Relaxed structures: ZrSnS2Se2

In ZrSnS2Se2, one Sn atom in 4 (5-fold site) was replaced by Ta or Bi. All runs used one cell of 24 atoms, in which the atoms and the lattice relaxed.

ZrSnS2Se2 (Cm), relaxed in r2SCAN:
{"group": "Cm", "cell": {"a": 13.281, "b": 7.518, "c": 7.439, "beta": 124.01}, "sites": [["S", "2a", 0.3521, 0.5, 0.1049], ["S", "2a", 0.3767, 0, 0.1262], ["S", "4b", 0.1152, 0.2672, 0.6221], ["Se", "2a", 0.359, 0, 0.6008], ["Se", "2a", 0.3985, 0.5, 0.6419], ["Se", "4b", 0.1291, 0.2494, 0.1452], ["Sn", "2a", 0.0999, 0.5, 0.8647], ["Sn", "2a", 0.1627, 0.5, 0.4289], ["Zr", "4b", 0.3813, 0.2456, 0.349]]}

ZrSnS2Se2 (Cm), relaxed in PBEsol:
{"group": "Cm", "cell": {"a": 13.075, "b": 7.367, "c": 7.362, "beta": 123.79}, "sites": [["S", "2a", 0.3483, 0.5, 0.0954], ["S", "2a", 0.3831, 0, 0.124], ["S", "4b", 0.1155, 0.2614, 0.627], ["Se", "2a", 0.3492, 0, 0.5885], ["Se", "2a", 0.4054, 0.5, 0.6474], ["Se", "4b", 0.1298, 0.2419, 0.1497], ["Sn", "2a", 0.0932, 0.5, 0.8639], ["Sn", "2a", 0.1648, 0.5, 0.435], ["Zr", "4b", 0.3827, 0.2467, 0.3461]]}

Ta substituting for Sn (5-fold site) in ZrSnS2Se2 (Cm), 1 in 4, relaxed in r2SCAN:
24
Lattice="0 7.5275 0 2.1981 -3.7638 6.0587 11.1647 3.7638 -6.1325" pbc="T T T"
S 7.933 5.826 -3.874
S 10.995 7.526 -3.913
S 7.933 9.226 -3.874
S 11.162 3.762 -3.688
Zr 10.042 1.94 -2.356
Zr 10.042 5.585 -2.356
Sn 6.711 7.526 -2.161
Se 2.097 7.526 -0.985
Se 5.475 1.929 -0.763
Se 2.415 3.762 -0.765
Se 8.925 3.762 -0.776
Se 5.475 5.595 -0.763
Se 12.194 1.897 -0.73
Se 12.194 5.627 -0.73
Se 9.048 7.526 -0.742
Sn 4.208 -0.002 0.624
Ta 11.203 3.762 0.859
S 6.511 -0.002 2.152
S 3.328 1.772 2.249
S 3.328 5.752 2.249
S 6.758 3.762 2.314
Zr 5.566 -1.879 3.523
Zr 5.566 1.875 3.523
Sn 2.345 -0.002 3.89

Ta substituting for Sn (5-fold site) in ZrSnS2Se2 (Cm), 1 in 4, relaxed in PBEsol:
24
Lattice="0 7.387 0 2.1625 -3.6935 5.9536 11.0896 3.6935 -6.0645" pbc="T T T"
S 7.882 5.694 -3.788
S 10.955 7.386 -3.832
S 7.882 9.077 -3.788
S 11.105 3.692 -3.629
Zr 9.972 1.9 -2.3
Zr 9.972 5.484 -2.3
Sn 6.697 7.386 -2.055
Se 5.373 1.947 -0.773
Se 2.494 3.692 -0.785
Se 5.373 5.437 -0.773
Se 12.11 1.814 -0.688
Se 8.829 3.692 -0.731
Se 12.11 5.57 -0.688
Se 9.029 7.386 -0.638
Sn 4.029 -0.001 0.522
Ta 11.129 3.692 0.85
S 6.466 -0.002 1.975
S 3.25 1.773 2.177
S 6.781 3.692 2.209
S 3.25 5.611 2.177
Zr 5.524 -1.841 3.328
Zr 5.524 1.838 3.328
Sn 2.33 -0.002 3.862
Se 4.146 3.692 4.825

Bi substituting for Sn (5-fold site) in ZrSnS2Se2 (Cm), 1 in 4, relaxed in r2SCAN:
24
Lattice="0 7.495 0 2.3479 -3.7475 6.3569 10.9627 3.7475 -6.0739" pbc="T T T"
S 10.828 7.495 -3.803
S 11.139 3.747 -3.573
S 7.685 5.658 -3.487
S 7.685 9.332 -3.487
Zr 9.988 1.888 -2.359
Zr 9.988 5.606 -2.359
Sn 6.83 7.495 -1.9
Se 2.041 7.495 -0.929
Se 8.684 3.747 -0.805
Se 2.355 3.747 -0.743
Se 12.135 1.784 -0.643
Se 5.411 1.868 -0.604
Se 5.411 5.627 -0.604
Se 12.135 5.711 -0.643
Se 9.08 7.495 -0.518
Sn 4.045 0 0.731
Bi 10.839 3.747 0.984
S 6.717 0 2.539
S 3.46 1.74 2.522
S 3.46 5.755 2.522
S 6.866 3.747 2.677
Zr 5.721 -1.847 3.813
Zr 5.721 1.847 3.813
Sn 2.465 0 4.178

Bi substituting for Sn (5-fold site) in ZrSnS2Se2 (Cm), 1 in 4, relaxed in PBEsol:
24
Lattice="0 7.3347 0 2.3272 -3.6673 6.2822 10.8487 3.6673 -5.9963" pbc="T T T"
S 10.71 7.335 -3.809
S 11.104 3.667 -3.514
S 7.599 5.484 -3.431
S 7.599 9.186 -3.431
Zr 9.896 1.845 -2.346
Zr 9.896 5.489 -2.346
Sn 6.774 7.335 -1.846
Se 1.972 7.335 -0.961
Se 8.53 3.667 -0.832
Se 2.419 3.667 -0.693
Se 11.988 1.68 -0.594
Se 5.333 1.882 -0.591
Se 5.333 5.452 -0.591
Se 11.988 5.655 -0.594
Se 9.048 7.335 -0.47
Sn 3.975 0 0.734
Bi 10.657 3.667 0.976
S 6.636 0 2.412
S 3.41 1.746 2.524
S 3.41 5.588 2.524
S 6.883 3.667 2.64
Zr 5.671 -1.81 3.736
Zr 5.671 1.81 3.736
Sn 2.456 0 4.204
